Computed properties of ScYN2 (C2/m)

ScYN2 was derived from ScInN2 (C2/m; itself made from ScN by substitution) by replacing In by Y.

We optimised the atoms and lattice with plane-wave PBE in VASP, keeping the symmetry. We then ran r2SCAN+rVV10 (VASP) on the result. For comparison we relaxed it with the machine-learned potential PET-OMat-S.

Computing times, on virtual CPUs of a shared server
Method | k-points | One run
PBE (VASP) | 8×8×5 | 5 min on 1 CPU
r2SCAN+rVV10 (VASP) | 8×8×5 | 4.5 min on 4 CPUs
PET-OMat-S | n/a | under 1 s on 1 CPU
One run is the wall time to compute the 8-atom cell from scratch, at fixed geometry with those k-points, plus any analysis of its bands, orbitals and charges, which differs between methods.

{"space_group": "C2/m (No. 12)", "abc_angstrom": [11.065, 3.339, 5.799], "angles": [90, 100.11, 90], "sites": [["N", "4i", 0.2534, 0, 0.7332], ["N", "2a", 0, 0, 0], ["N", "2d", 0, 0.5, 0.5], ["Sc", "4i", 0.1274, 0, 0.3805], ["Y", "4i", 0.3763, 0, 0.1291]]}

Y has 6 N at 2.34 to 2.45 Å; Sc has 6 N at 2.26 to 2.40 Å.

Property | Method and value
Band gap (eV) | PBE gives 0.11, r2SCAN+rVV10 gives 0.48
Formation energy (eV/atom) | PBE gives −1.767, PET-OMat-S gives −1.822
Volume per atom (Å³) | PBE gives 13.18, PET-OMat-S gives 13.18
Bulk modulus (GPa) | PET-OMat-S gives 168
Harmonic-mean hole mass (m_e) | r2SCAN+rVV10 gives 0.37
Highest TO phonon at Γ (cm⁻¹) | PBE gives 596, PET-OMat-S gives 594

At 0 K, PBE finds no imaginary vibration at the zone centre.